Crystal record: NiPdB (P4/mbm)

This crystal was built from Ni2B (I4/mcm) by making a 1 + 1 superlattice of Ni and Pd (001) planes.

How was it computed?
r2SCAN: meta-GGA DFT (our DFT code), gave the structure
HSE06: hybrid DFT (our DFT code), relaxed for itself
PBEsol: plane-wave DFT (our DFT code), relaxed for itself
MACE-MPA-0: machine-learned potential, relaxed for itself

Computing times, on virtual CPUs of a shared AMD EPYC server
Method | k-points | One run
r2SCAN (our DFT code) | 7×6×6 | 52 s on 1 CPU
r2SCAN (VASP) | 7×6×6 | not given
PBEsol (our DFT code) | 7×6×6 | 34 s on 1 CPU
r2SCAN+rVV10 (our DFT code) | 7×6×6 | 30 s on 1 CPU
HSE06 (our DFT code) | 7×6×6 | 77 s on 6 CPUs
MACE-MPA-0 | n/a | under 1 s on 1 CPU
One run is the wall time to compute the 12-atom cell from scratch, at fixed geometry with those k-points, plus any analysis of its bands, orbitals and charges, which differs between methods.

A machine-learned potential finds that this structure, once disturbed, distorts and gains at least 64 meV per atom. The properties listed below are for a state with no moment on Ni. HSE06 tends to make a metal's bands too wide and its moments too large, so a GGA is often nearer to measurement. The density of states is a broadened average over interpolated bands, and can be 20% or more from the value at the Fermi level itself.

Where are the atoms?
The crystal is tetragonal (P4/mbm). Its primitive cell in fractional coordinates:
a, b, c = 4.548, 5.195, 5.195 Å; α, β, γ = 90°, 90°, 90°
B 0.2946 0 0
B 0.7054 0.5 0.5
B 0.2946 0.5 0.5
B 0.7054 0 0
Pd 0 0.822 0.322
Pd 0 0.178 0.678
Pd 0 0.678 0.822
Pd 0 0.322 0.178
Ni 0.5 0.3308 0.8308
Ni 0.5 0.6692 0.1692
Ni 0.5 0.1692 0.3308
Ni 0.5 0.8308 0.6692

What is known of its stability?
At 0 K, MACE-MPA-0 finds it unstable, with imaginary vibration at the zone centre (down to 58i cm⁻¹).

What does the calculation predict?
Property | r2SCAN | HSE06 | PBEsol | MACE-MPA-0
Formation energy (eV/atom) | −0.125 | −0.139 | −0.195 | −0.151
Volume per atom (Å³) | 10.23 | 10.23 | 10.08 | 10.49
Density of states within 0.4 eV of E_F (states/eV per atom) | 0.53 | 0.34 | 0.57 | n/a

It has no band gap in r2SCAN, and the states at the Fermi level are mainly Ni d and Pd d. It has none in HSE06 either.